Crystal record: Ni2Cu2AlIn (P3m1)

This crystal was built from NiCuAl (P3m1; itself made from Cu by substitution) by making a 1 + 1 superlattice of Al and In (0001) planes.

The geometry is from PBEsol (GPAW, 600 eV cutoff) under symmetry constraints. Values from the machine-learned potential PET-OMat-S follow a separate relaxation.

Computing times, on virtual CPUs of a shared server
Method | k-points | One run
PBEsol (GPAW) | 16×16×3 | 61 s on 8 CPUs
r2SCAN (VASP) | 16×16×3 | not given
PET-OMat-S | n/a | under 1 s on 1 CPU
One run is the wall time to compute the 6-atom cell from scratch, at fixed geometry with those k-points, plus any analysis of its bands, orbitals and charges, which differs between methods.

The density of states is a broadened average over interpolated bands, and can be 20% or more from the value at the Fermi level itself. The properties listed below are for a state with no moment on Ni.

The crystal is trigonal (P3m1). Its primitive cell in JSON:
{"lattice_angstrom": [[2.7744, 0.0, 0.0], [-1.3872, 2.4027, 0.0], [0.0, 0.0, 12.0657]], "species": ["In", "Al", "Ni", "Ni", "Cu", "Cu"], "fractional": [[0.3333, 0.6667, 0.1716], [0.3333, 0.6667, 0.6718], [0.6667, 0.3333, 0.3467], [0.6667, 0.3333, 0.8239], [0.0, 0.0, 0.5038], [0.0, 0.0, 0.9823]]}

Formation energy (eV/atom): PBEsol gives 0.082, PET-OMat-S gives 0.089
Volume per atom (Å³): PBEsol gives 13.40, PET-OMat-S gives 13.91
Bulk modulus (GPa): PET-OMat-S gives 114
Density of states within 0.4 eV of E_F (states/eV per atom): PBEsol gives 0.61

It has no band gap in PBEsol.

At 0 K, PET-OMat-S finds no imaginary vibration in a supercell of 24 atoms. In PBEsol it is unstable against its elements.